Relaxed structures: In3GaSe2S2

In In3GaSe2S2, one In atom in 12 (next to 1 In and 3 S) was replaced by Cd or Sn. All runs used one cell of 32 atoms, in which the atoms and the lattice relaxed.

Cd substituting for In (next to 1 In and 3 S) in In3GaSe2S2 (P3m1), 1 in 12, spin-polarized, relaxed in PBE+D3(BJ) (VASP):
{"group": "P3m1", "cell": {"a": 7.816, "c": 15.867}, "sites": [["Cd", "1a", 0, 0, 0.4046], ["Ga", "1c", "2/3", "1/3", 0.0865], ["Ga", "3d", 0.1669, 0.3337, 0.0865], ["In", "1a", 0, 0, 0.5778], ["In", "1c", "2/3", "1/3", 0.9208], ["In", "3d", 0.0031, 0.5015, 0.5826], ["In", "3d", 0.0057, 0.5028, 0.4066], ["In", "3d", 0.1668, 0.3336, 0.9207], ["S", "1b", "1/3", "2/3", 0.8474], ["S", "1c", "2/3", "1/3", 0.3375], ["S", "3d", 0.1688, 0.3376, 0.3335], ["S", "3d", 0.3333, 0.1666, 0.8477], ["Se", "1b", "1/3", "2/3", 0.1561], ["Se", "1c", "2/3", "1/3", 0.6656], ["Se", "3d", 0.1655, 0.3311, 0.6677], ["Se", "3d", 0.3332, 0.1666, 0.1561]]}

Sn substituting for In (next to 1 In and 3 S) in In3GaSe2S2 (P3m1), 1 in 12, spin-polarized, relaxed in PBE+D3(BJ) (VASP):
{"group": "P3m1", "cell": {"a": 7.813, "c": 16.2}, "sites": [["Ga", "1c", "2/3", "1/3", 0.084], ["Ga", "3d", 0.1665, 0.3329, 0.0832], ["In", "1a", 0, 0, 0.5861], ["In", "1c", "2/3", "1/3", 0.9214], ["In", "3d", 0.0013, 0.5006, 0.5832], ["In", "3d", 0.1665, 0.333, 0.9209], ["In", "3d", 0.5005, 0.001, 0.4108], ["S", "1b", "1/3", "2/3", 0.8489], ["S", "1c", "2/3", "1/3", 0.3369], ["S", "3d", 0.1719, 0.3437, 0.3339], ["S", "3d", 0.3336, 0.1668, 0.8485], ["Se", "1b", "1/3", "2/3", 0.1518], ["Se", "1c", "2/3", "1/3", 0.6654], ["Se", "3d", 0.1683, 0.3366, 0.668], ["Se", "3d", 0.3327, 0.1663, 0.1526], ["Sn", "1a", 0, 0, 0.4022]]}
